Crystal record: Sr2CoMnO5 (Ima2)

The starting structure is that of Sr2MnGaO5 (Ima2), with Ga replaced by Co.

Method
VASP relaxed the atoms and the lattice in PBE+U, with PBE PAW potentials (O, Mn_pv, Co, Sr_sv), a 520 eV cutoff, Gaussian smearing of 0.05 eV, U = 3.9 eV on Mn d, U = 3.32 eV on Co d and 4×4×4 k-points along the computed cell's own vectors. r2SCAN was run once at that geometry, with no U, from the same starting spins. The spins are collinear and spin–orbit coupling is left out, so no moment has an orbital part. An atom's moment is the part within a sphere round it, so the atoms' moments needn't add up to the cell's. In a test, such moments on V to Ni lay typically 0.2 to 0.4 μB from measured ordered moments. In a test, a search of spin orders like the one below ended with antiparallel spins for three in four known antiferromagnets, and with parallel ones for seven in eight ferromagnets.

Computing times, on virtual CPUs of a shared Intel Xeon server
Method | k-points | Work | Runs | Total CPU time
PBE+U (VASP) | 4×4×4 | 1 cell of 18 atoms, relaxed | 15 | 7.5 h
r2SCAN (VASP) | 4×4×4 | 1 cell of 18 atoms, fixed geometry | 1 | 52 min
A total includes any relaxation, mostly from another method's geometry, and further runs for band edges, spin states, other properties or references, whose cells and meshes can differ.

In a metal, r2SCAN tends to overstate moments. The PBE+U formation energy is against the pure elements, each relaxed by the same method but with no U on Mn or Co. It includes the fitted corrections of Wang et al. (2021) that the Materials Project uses: −0.687 eV for each O, −1.668 eV for each Mn and −1.638 eV for each Co. In a test on known compounds, such values lay typically 0.05 eV per atom from measured enthalpies, and over 0.18 in one case of ten. It doesn't show whether the crystal is stable against other compounds.

Structure
The crystal is orthorhombic, Ima2 (No. 46), with a = 16.074 Å, b = 5.610 Å, c = 5.492 Å. These and the sites are of the conventional cell, and the computed one has 18 atoms.

Element | Site | Position | Spin moment in PBE+U (μB) | Spin moment in r2SCAN (μB)
O | 8c | 0.1436, 0.5403, 0.4800 | −0.20 | −0.23
O | 8c | 0.0066, 0.2477, 0.2460 | −0.04 | 0.01
O | 4b | 1/4, 0.1264, 0.3766 | −0.28 | −0.33
Mn | 4a | 0, 0, 0.9942 | 3.84 | 3.68
Co | 4b | 1/4, 0.0626, 0.0290 | −2.93 | −2.88
Sr | 8c | 0.6127, 0.0113, 0.4976 | 0.00 | 0.00

Results
Net spin moment of the 18-atom cell: PBE+U gives 0.12 μB, r2SCAN gives 0.00 μB
Formation energy: PBE+U gives −2.405 eV/atom
Volume: PBE+U gives 13.76 Å³ per atom

In PBE+U the state given has antiparallel spins that don't cancel, and no gap or one of under 0.1 eV. Its spins started with sizes of 5 μB on Mn and 4 μB on Co. The crystal was first relaxed from a start with parallel spins, and two other patterns of signs were then tried at that geometry. The lower lay 63 meV per atom of Co or Mn below the first state, so it was relaxed in its turn and is the one given. The first had parallel spins, with a net moment of 16.00 μB for this cell. An order that wasn't tried may lie lower. The same was done from low starting moments on Co, which ended 52 meV per atom higher, with up to 2.0 μB on Co. The relaxation kept the symmetry of the atoms and their starting spins. Any distortions of under 0.02 Å were then averaged out.